Crystal record: AgNiIn2 (P3m1)

This crystal was built from AgCuIn2 (P3m1; itself made from Ag by substitution) by replacing Cu by Ni.

We optimised the atoms and lattice with plane-wave r2SCAN in VASP, keeping the symmetry. For comparison we relaxed it with PBEsol (VASP) and the machine-learned potential MACE-MPA-0.

Computing times, on virtual CPUs of a shared Intel Xeon server
Method | k-points | One run
r2SCAN (VASP) | 14×14×4 | 4.1 min on 2 CPUs
PBEsol (VASP) | 14×14×4 | 67 s on 1 CPU
MACE-MPA-0 | n/a | under 1 s on 1 CPU
One run is the wall time to compute the 4-atom cell from scratch, at fixed geometry with those k-points, plus any analysis of its bands, orbitals and charges, which differs between methods.

A machine-learned potential finds that this structure, once disturbed, distorts and gains at least 114 meV per atom. The properties listed below are for a state with no moment on Ni. The Fermi velocity is from interpolated bands, which at times puts it 10 to 20% too low. The density of states is a broadened average over interpolated bands, and can be 20% or more from the value at the Fermi level itself.

Property | Method and value
Formation energy (eV/atom) | r2SCAN gives 0.181, PBEsol gives 0.166, MACE-MPA-0 gives 0.167
Volume per atom (Å³) | r2SCAN gives 19.18, PBEsol gives 18.59, MACE-MPA-0 gives 19.77
Bulk modulus (GPa) | MACE-MPA-0 gives 59
Density of states at E_F (states/eV per atom) | r2SCAN gives 0.49, PBEsol gives 0.52
Mean Fermi velocity (10⁵ m/s) | r2SCAN gives 6.0, PBEsol gives 5.6

It has no band gap in r2SCAN.

At 0 K, MACE-MPA-0 finds it unstable, with imaginary vibration in a supercell of 64 atoms (down to 71i cm⁻¹). In r2SCAN it is unstable against its elements.

The crystal is trigonal (P3m1). Its primitive cell in fractional coordinates:
a, b, c = 3.193, 3.193, 8.689 Å; α, β, γ = 90°, 90°, 120°
Ni 0 0 0.9986
Ag 0.6667 0.3333 0.7811
In 0 0 0.5145
In 0.3333 0.6667 0.2058